Relaxed structures: ZrWN2

In ZrWN2, every Zr atom was replaced by V or Ru. Each began in the structure of ZrWN2, and the atoms and the lattice relaxed within its symmetry.

RuWN2 (P4/mmm), held on the lattice of ZrWN2, relaxed in PBE (VASP):
{"group": "P4/mmm", "cell": {"a": 3.158, "c": 4.466}, "sites": [["N", "1b", 0, 0, 0.5], ["N", "1c", 0.5, 0.5, 0], ["Ru", "1d", 0.5, 0.5, 0.5], ["W", "1a", 0, 0, 0]]}
